Relaxed structures: CaGe2O5

In CaGe2O5, a fraction x of the Ca atoms was replaced by Mg. Every composition used one cell of 16 atoms with 2 of these sites, and the atoms and the lattice relaxed.

CaGe2O5 (P-1), relaxed in PBE (SIESTA):
{"group": "P-1", "cell": {"a": 5.51, "b": 5.648, "c": 6.99, "alpha": 105.48, "beta": 101.46, "gamma": 107.1}, "sites": [["Ca", "2i", 0.3442, 0.6809, 0.7254], ["Ge", "1a", 0, 0, 0], ["Ge", "1b", 0, 0, 0.5], ["Ge", "2i", 0.3095, 0.6804, 0.24], ["O", "2i", 0.0708, 0.6787, 0.3823], ["O", "2i", 0.0709, 0.9227, 0.7438], ["O", "2i", 0.2672, 0.3574, 0.0761], ["O", "2i", 0.3045, 0.8875, 0.0857], ["O", "2i", 0.3844, 0.2365, 0.5578]]}

CaMgGe4O10 (P1), relaxed in PBEsol (VASP):
16
Lattice="5.287 -0.0715 -0.014 -1.6401 5.2861 -0.0574 -1.3547 -2.35 6.3406" pbc="T T T"
Ge 0.039 -0.01 0.035
O 0.059 4.426 0.533
O 0.896 1.591 0.71
Mg 2.743 0.898 1.4
Ge 0.176 2.976 1.536
O 4.346 -0.315 1.581
O -1.429 2.612 2.23
O 1.246 3.077 2.937
Ge 2.911 4.032 3.105
O 0.868 -0.159 3.461
O 3.591 0.199 3.932
Ca -0.266 1.929 4.505
Ge 2.082 -0.129 4.739
O -2.106 3.215 4.711
O 1.556 1.234 5.712
O 2.303 -1.485 5.856

CaMgGe4O10 (P1), relaxed in PBE (SIESTA):
16
Lattice="5.384 -0.0737 -0.0189 -1.6711 5.3748 -0.0508 -1.3846 -2.3818 6.4383" pbc="T T T"
Ge 0.04 -0.012 0.032
O 0.077 4.511 0.541
O 0.923 1.633 0.704
Mg 2.781 0.919 1.459
O 4.412 -0.317 1.595
Ge 0.181 3.03 1.567
O -1.446 2.65 2.289
O 1.266 3.109 3.003
Ge 2.963 4.106 3.154
O 0.881 -0.125 3.49
O 3.633 0.226 3.951
Ca -0.275 1.953 4.589
Ge 2.114 -0.134 4.805
O -2.125 3.277 4.792
O 1.57 1.241 5.82
O 2.324 -1.523 5.939

MgGe2O5 (P-1), relaxed in PBE (SIESTA):
{"group": "P-1", "cell": {"a": 5.195, "b": 5.596, "c": 6.853, "alpha": 105.92, "beta": 97.36, "gamma": 111.91}, "sites": [["Ge", "1a", 0, 0, 0], ["Ge", "1b", 0, 0, 0.5], ["Ge", "2i", 0.311, 0.6827, 0.2613], ["Mg", "2i", 0.3643, 0.7308, 0.759], ["O", "2i", 0.0083, 0.3569, 0.6481], ["O", "2i", 0.1308, 0.9584, 0.7516], ["O", "2i", 0.288, 0.8587, 0.0757], ["O", "2i", 0.3166, 0.3625, 0.1219], ["O", "2i", 0.4094, 0.1962, 0.4986]]}
